Monoclinic Sc2Al3B3N8 from first principles

This crystal was built from Ga2Al3B3N8 (Pm; itself made from AlN by substitution) by replacing Ga by In, then replacing In by Sc.

Structure relaxed by r2SCAN in the program VASP. Also run on that structure: the hybrid r2SCANh (VASP). Relaxed separately: PBEsol (VASP).

Computing times, on virtual CPUs of a shared Intel Xeon server
Method | k-points | One run
r2SCAN (VASP) | 5×8×3 | 4.1 min on 2 CPUs
PBEsol (VASP) | 5×8×3 | 3.1 min on 1 CPU
LAK (VASP) | 5×8×3 | 9.1 min on 1 CPU
r2SCANh (VASP) | 3×5×2 | 6.9 min on 8 CPUs
One run is the wall time to compute the 16-atom cell from scratch, at fixed geometry with those k-points, plus any analysis of its bands, orbitals and charges, which differs between methods.

A machine-learned potential finds that this structure, once disturbed, distorts and gains at least 143 meV per atom. The r2SCANh k-mesh misses a band edge, which was reached by a step of 0.30 eV along the r2SCAN bands.

The crystal is monoclinic (Pm). Its primitive cell in extended XYZ format, in Å:
16
Lattice="5.4397 0 -0.0026 0 3.0069 0 -0.0051 0 9.2922" pbc="T T T"
B 4.745 0 4.519
B 0.759 0 6.889
B 0.884 0 2.334
N 3.716 1.503 4.862
N 4.851 0 7.527
N 3.567 1.503 0.419
N 4.945 0 3.03
N 0.68 0 5.304
N 1.574 1.503 7.374
N 0.862 0 0.771
N 1.6 1.503 2.836
Al 4.588 0 0.051
Al 1.674 1.503 4.7
Al 1.728 1.503 0.04
Sc 3.654 1.503 6.954
Sc 3.656 1.503 2.584

At 0 K, the machine-learned potential PET-OMat-S+D3(BJ) finds it unstable, with imaginary vibration at the zone centre (down to 307i cm⁻¹).

Property | r2SCAN | r2SCANh | PBEsol
Band gap (eV) | 2.54 | 3.33 | 1.99
Formation energy (eV/atom) | −1.256 | n/a | −1.185
Volume per atom (Å³) | 9.50 | n/a | 9.43
Harmonic-mean electron mass (m_e) | n/a | n/a | 1.159

In r2SCAN the gap is indirect; the valence edge is mainly N p; the conduction edge is mainly Sc d. LAK in the program VASP disagrees on the harmonic-mean electron mass, giving 1.713 m_e.